Relaxed structures: Mg5Pd

Films of Mg5Pd were cut with (110) or (101) faces. Each has the bulk's composition, and bare surfaces. The in-plane lattice was held at the bulk's, and all atoms relaxed.

The (110) surface of Mg5Pd (P4/mmm), 9.1 Å film, relaxed in r2SCAN:
24
Lattice="11.575 0 0 0 4.5752 0 0 0 19.8282" pbc="T T F"
Mg 2.168 0 6.476
Mg 9.407 0 6.476
Mg 0 2.288 6.467
Mg 4.297 2.288 6.501
Mg 7.278 2.288 6.501
Pd 5.788 0 6.692
Mg 0 0 8.737
Mg 4.262 0 8.809
Mg 7.313 0 8.809
Mg 2.102 2.288 8.766
Pd 5.788 2.288 8.791
Mg 9.473 2.288 8.766
Pd 5.788 0 11.037
Mg 4.262 2.288 11.019
Mg 7.313 2.288 11.019
Mg 2.102 0 11.062
Mg 9.473 0 11.062
Mg 0 2.288 11.092
Pd 5.788 2.288 13.136
Mg 4.297 0 13.328
Mg 7.278 0 13.328
Mg 0 0 13.361
Mg 2.168 2.288 13.352
Mg 9.407 2.288 13.352

The (110) surface of Mg5Pd (P4/mmm), 9.1 Å film, relaxed in PBEsol:
24
Lattice="11.6256 0 0 0 4.5528 0 0 0 19.8282" pbc="T T F"
Mg 2.184 0 6.475
Mg 9.441 0 6.475
Mg 0 2.276 6.459
Mg 4.327 2.276 6.504
Mg 7.298 2.276 6.504
Pd 5.813 0 6.727
Mg 0 0 8.732
Mg 4.278 0 8.823
Mg 7.348 0 8.823
Mg 2.105 2.276 8.764
Pd 5.813 2.276 8.794
Mg 9.521 2.276 8.764
Pd 5.813 0 11.035
Mg 4.278 2.276 11.005
Mg 7.348 2.276 11.005
Mg 2.105 0 11.064
Mg 9.521 0 11.064
Mg 0 2.276 11.096
Pd 5.813 2.276 13.101
Mg 4.327 0 13.324
Mg 7.298 0 13.324
Mg 0 0 13.369
Mg 2.184 2.276 13.353
Mg 9.441 2.276 13.353

The (101) surface of Mg5Pd (P4/mmm), 12.4 Å film, relaxed in r2SCAN:
24
Lattice="12.0186 0 0 0 3.2351 0 0 0 24.6127" pbc="T T F"
Mg 6.647 0 6.429
Mg 2.4 1.618 6.58
Mg 11.684 0 7.198
Pd 4.98 1.618 7.654
Mg 8.987 1.618 8.198
Mg 3.319 0 8.976
Mg 6.328 0 9.455
Mg 0.696 1.618 9.658
Mg 10.211 0 10.681
Pd 4.571 1.618 10.791
Mg 2.471 0 11.813
Mg 7.743 1.618 11.76
Mg 5.272 0 12.8
Mg 0 1.618 12.853
Pd 3.172 1.618 13.822
Mg 9.55 0 13.932
Mg 7.046 1.618 14.955
Mg 1.415 0 15.158
Mg 4.424 0 15.636
Mg 10.774 1.618 16.414
Pd 2.762 1.618 16.958
Mg 8.078 0 17.415
Mg 5.342 1.618 18.033
Mg 1.096 0 18.184

The (101) surface of Mg5Pd (P4/mmm), 12.4 Å film, relaxed in PBEsol:
24
Lattice="12.0631 0 0 0 3.2193 0 0 0 24.6127" pbc="T T F"
Mg 6.636 0 6.437
Mg 2.428 1.61 6.568
Mg 11.722 0 7.199
Pd 4.969 1.61 7.681
Mg 8.997 1.61 8.198
Mg 3.308 0 8.991
Mg 6.328 0 9.455
Mg 0.681 1.61 9.67
Mg 10.232 0 10.688
Pd 4.579 1.61 10.792
Mg 2.49 0 11.812
Mg 7.753 1.61 11.755
Mg 5.281 0 12.801
Mg 0.019 1.61 12.858
Pd 3.192 1.61 13.821
Mg 9.603 0 13.924
Mg 7.091 1.61 14.943
Mg 1.443 0 15.157
Mg 4.463 0 15.622
Mg 10.837 1.61 16.415
Pd 2.802 1.61 16.931
Mg 8.112 0 17.414
Mg 5.343 1.61 18.045
Mg 1.136 0 18.176
